Relaxed structures: Zr4S2Se3Te3

In Zr4S2Se3Te3, one Te atom in 9 (site 3 of 3) was replaced by Sb or I. All runs used one cell of 36 atoms, in which the atoms and the lattice relaxed.

Zr4S2Se3Te3 (P3m1), relaxed in rVV10:
{"group": "P3m1", "cell": {"a": 3.787, "c": 26.361}, "sites": [["S", "1b", "1/3", "2/3", 0.4428], ["S", "1b", "1/3", "2/3", 0.8115], ["Se", "1b", "1/3", "2/3", 0.9331], ["Se", "1c", "2/3", "1/3", 0.0487], ["Se", "1c", "2/3", "1/3", 0.6984], ["Te", "1b", "1/3", "2/3", 0.3136], ["Te", "1c", "2/3", "1/3", 0.1849], ["Te", "1c", "2/3", "1/3", 0.5622], ["Zr", "1b", "1/3", "2/3", 0.1092], ["Zr", "1b", "1/3", "2/3", 0.6379], ["Zr", "1c", "2/3", "1/3", 0.3905], ["Zr", "1c", "2/3", "1/3", 0.867]]}

I substituting for Te (site 3 of 3) in Zr4S2Se3Te3 (P3m1), 1 in 9, spin-polarized, relaxed in rVV10:
{"group": "P31m", "cell": {"a": 6.545, "c": 26.568}, "sites": [["I", "1a", 0, 0, 0.4374], ["S", "3c", 0, 0.3318, 0.5569], ["S", "3c", 0, 0.3357, 0.1891], ["Se", "1a", 0, 0, 0.3022], ["Se", "1a", 0, 0, 0.9519], ["Se", "2b", "1/3", "2/3", 0.2996], ["Se", "2b", "1/3", "2/3", 0.9519], ["Se", "3c", 0, 0.3306, 0.0682], ["Te", "1a", 0, 0, 0.8162], ["Te", "2b", "1/3", "2/3", 0.4359], ["Te", "2b", "1/3", "2/3", 0.8162], ["Te", "3c", 0, 0.3344, 0.6857], ["Zr", "1a", 0, 0, 0.1378], ["Zr", "1a", 0, 0, 0.61], ["Zr", "2b", "1/3", "2/3", 0.1316], ["Zr", "2b", "1/3", "2/3", 0.609], ["Zr", "3c", 0, 0.3334, 0.8919], ["Zr", "3c", 0, 0.3387, 0.3602]]}
